Relaxed structures: Hf4ZrS5Se5

In Hf4ZrS5Se5, every Zr atom was replaced by Ti or Sn. Each began in the structure of Hf4ZrS5Se5, and the atoms and the lattice relaxed within its symmetry.

Hf4ZrS5Se5 (P3m1), relaxed in rVV10 (our DFT code):
{"group": "P3m1", "cell": {"a": 3.737, "c": 30.128}, "sites": [["Hf", "1a", 0, 0, 0.0037], ["Hf", "1a", 0, 0, 0.2027], ["Hf", "1a", 0, 0, 0.4026], ["Hf", "1a", 0, 0, 0.7943], ["S", "1b", "1/3", "2/3", 0.05], ["S", "1b", "1/3", "2/3", 0.4498], ["S", "1c", "2/3", "1/3", 0.3553], ["S", "1c", "2/3", "1/3", 0.5471], ["S", "1c", "2/3", "1/3", 0.748], ["Se", "1b", "1/3", "2/3", 0.2562], ["Se", "1b", "1/3", "2/3", 0.6491], ["Se", "1b", "1/3", "2/3", 0.8486], ["Se", "1c", "2/3", "1/3", 0.1492], ["Se", "1c", "2/3", "1/3", 0.9493], ["Zr", "1a", 0, 0, 0.594]]}

Hf4ZrS5Se5 (P3m1), relaxed in HSE06+D3 (VASP):
{"group": "P3m1", "cell": {"a": 3.684, "c": 30.944}, "sites": [["Hf", "1a", 0, 0, 0.0031], ["Hf", "1a", 0, 0, 0.2022], ["Hf", "1a", 0, 0, 0.4022], ["Hf", "1a", 0, 0, 0.7952], ["S", "1b", "1/3", "2/3", 0.0477], ["S", "1b", "1/3", "2/3", 0.4475], ["S", "1c", "2/3", "1/3", 0.3568], ["S", "1c", "2/3", "1/3", 0.5496], ["S", "1c", "2/3", "1/3", 0.7506], ["Se", "1b", "1/3", "2/3", 0.2532], ["Se", "1b", "1/3", "2/3", 0.6475], ["Se", "1b", "1/3", "2/3", 0.8469], ["Se", "1c", "2/3", "1/3", 0.1512], ["Se", "1c", "2/3", "1/3", 0.9515], ["Zr", "1a", 0, 0, 0.5949]]}

Hf4TiS5Se5 (P3m1), relaxed in rVV10 (our DFT code):
{"group": "P3m1", "cell": {"a": 3.694, "c": 30.014}, "sites": [["Hf", "1a", 0, 0, 0.0028], ["Hf", "1a", 0, 0, 0.2038], ["Hf", "1a", 0, 0, 0.4057], ["Hf", "1a", 0, 0, 0.7914], ["S", "1b", "1/3", "2/3", 0.05], ["S", "1b", "1/3", "2/3", 0.4537], ["S", "1c", "2/3", "1/3", 0.3576], ["S", "1c", "2/3", "1/3", 0.5513], ["S", "1c", "2/3", "1/3", 0.7442], ["Se", "1b", "1/3", "2/3", 0.2581], ["Se", "1b", "1/3", "2/3", 0.6449], ["Se", "1b", "1/3", "2/3", 0.8465], ["Se", "1c", "2/3", "1/3", 0.1495], ["Se", "1c", "2/3", "1/3", 0.9477], ["Ti", "1a", 0, 0, 0.5928]]}

Hf4SnS5Se5 (P3m1), relaxed in rVV10 (our DFT code):
{"group": "P3m1", "cell": {"a": 3.749, "c": 30.183}, "sites": [["Hf", "1a", 0, 0, 0.0042], ["Hf", "1a", 0, 0, 0.2025], ["Hf", "1a", 0, 0, 0.4017], ["Hf", "1a", 0, 0, 0.7956], ["S", "1b", "1/3", "2/3", 0.0502], ["S", "1b", "1/3", "2/3", 0.4486], ["S", "1c", "2/3", "1/3", 0.3546], ["S", "1c", "2/3", "1/3", 0.5449], ["S", "1c", "2/3", "1/3", 0.7494], ["Se", "1b", "1/3", "2/3", 0.2557], ["Se", "1b", "1/3", "2/3", 0.6493], ["Se", "1b", "1/3", "2/3", 0.8496], ["Se", "1c", "2/3", "1/3", 0.1493], ["Se", "1c", "2/3", "1/3", 0.9501], ["Sn", "1a", 0, 0, 0.5944]]}

Hf4SnS5Se5 (P3m1), relaxed in HSE06+D3 (VASP):
{"group": "P3m1", "cell": {"a": 3.687, "c": 31.014}, "sites": [["Hf", "1a", 0, 0, 0.0034], ["Hf", "1a", 0, 0, 0.202], ["Hf", "1a", 0, 0, 0.4015], ["Hf", "1a", 0, 0, 0.7962], ["S", "1b", "1/3", "2/3", 0.0479], ["S", "1b", "1/3", "2/3", 0.4466], ["S", "1c", "2/3", "1/3", 0.3563], ["S", "1c", "2/3", "1/3", 0.5488], ["S", "1c", "2/3", "1/3", 0.7517], ["Se", "1b", "1/3", "2/3", 0.2528], ["Se", "1b", "1/3", "2/3", 0.6468], ["Se", "1b", "1/3", "2/3", 0.8477], ["Se", "1c", "2/3", "1/3", 0.1511], ["Se", "1c", "2/3", "1/3", 0.9519], ["Sn", "1a", 0, 0, 0.5953]]}
